Relaxed structures: Y4GeBiSe2

Hydrostatic pressure was applied to Y4GeBiSe2. The atoms and the lattice relaxed at each pressure.

Y4GeBiSe2 (Imma), relaxed in r2SCAN (VASP):
{"group": "Imma", "cell": {"a": 8.409, "b": 8.442, "c": 11.924}, "sites": [["Bi", "4b", 0, 0, 0.5], ["Ge", "4d", 0.25, 0.25, 0.75], ["Se", "4a", 0, 0, 0], ["Se", "4c", 0.25, 0.25, 0.25], ["Y", "8h", 0, 0.0124, 0.7542], ["Y", "8i", 0.2411, 0.25, 0.992]]}

Y4GeBiSe2 (Imma), relaxed in PBEsol (VASP):
{"group": "Imma", "cell": {"a": 8.307, "b": 8.318, "c": 11.76}, "sites": [["Bi", "4b", 0, 0, 0.5], ["Ge", "4d", 0.25, 0.25, 0.75], ["Se", "4a", 0, 0, 0], ["Se", "4c", 0.25, 0.25, 0.25], ["Y", "8h", 0, 0.0097, 0.7551], ["Y", "8i", 0.239, 0.25, 0.9939]]}

Y4GeBiSe2 (Imma), at 0.5 GPa, relaxed in r2SCAN (VASP):
{"group": "Imma", "cell": {"a": 8.389, "b": 8.42, "c": 11.895}, "sites": [["Bi", "4b", 0, 0, 0.5], ["Ge", "4d", 0.25, 0.25, 0.75], ["Se", "4a", 0, 0, 0], ["Se", "4c", 0.25, 0.25, 0.25], ["Y", "8h", 0, 0.0121, 0.7542], ["Y", "8i", 0.2409, 0.25, 0.9922]]}

Y4GeBiSe2 (Imma), at 0.5 GPa, relaxed in PBEsol (VASP):
{"group": "Imma", "cell": {"a": 8.289, "b": 8.299, "c": 11.733}, "sites": [["Bi", "4b", 0, 0, 0.5], ["Ge", "4d", 0.25, 0.25, 0.75], ["Se", "4a", 0, 0, 0], ["Se", "4c", 0.25, 0.25, 0.25], ["Y", "8h", 0, 0.0094, 0.7552], ["Y", "8i", 0.2389, 0.25, 0.9941]]}

Y4GeBiSe2 (Imma), at 1 GPa, relaxed in r2SCAN (VASP):
{"group": "Imma", "cell": {"a": 8.371, "b": 8.401, "c": 11.867}, "sites": [["Bi", "4b", 0, 0, 0.5], ["Ge", "4d", 0.25, 0.25, 0.75], ["Se", "4a", 0, 0, 0], ["Se", "4c", 0.25, 0.25, 0.25], ["Y", "8h", 0, 0.0119, 0.7543], ["Y", "8i", 0.2408, 0.25, 0.9924]]}

Y4GeBiSe2 (Imma), at 1 GPa, relaxed in PBEsol (VASP):
{"group": "Imma", "cell": {"a": 8.271, "b": 8.28, "c": 11.706}, "sites": [["Bi", "4b", 0, 0, 0.5], ["Ge", "4d", 0.25, 0.25, 0.75], ["Se", "4a", 0, 0, 0], ["Se", "4c", 0.25, 0.25, 0.25], ["Y", "8h", 0, 0.0092, 0.7552], ["Y", "8i", 0.2387, 0.25, 0.9942]]}

Y4GeBiSe2 (Imma), at 1.5 GPa, relaxed in r2SCAN (VASP):
{"group": "Imma", "cell": {"a": 8.353, "b": 8.382, "c": 11.84}, "sites": [["Bi", "4b", 0, 0, 0.5], ["Ge", "4d", 0.25, 0.25, 0.75], ["Se", "4a", 0, 0, 0], ["Se", "4c", 0.25, 0.25, 0.25], ["Y", "8h", 0, 0.0116, 0.7544], ["Y", "8i", 0.2407, 0.25, 0.9925]]}

Y4GeBiSe2 (Imma), at 1.5 GPa, relaxed in PBEsol (VASP):
{"group": "Imma", "cell": {"a": 8.253, "b": 8.261, "c": 11.68}, "sites": [["Bi", "4a", 0, 0, 0], ["Ge", "4d", 0.25, 0.25, 0.75], ["Se", "4b", 0, 0, 0.5], ["Se", "4c", 0.25, 0.25, 0.25], ["Y", "8h", 0, 0.0089, 0.7447], ["Y", "8i", 0.2386, 0.25, 0.5056]]}
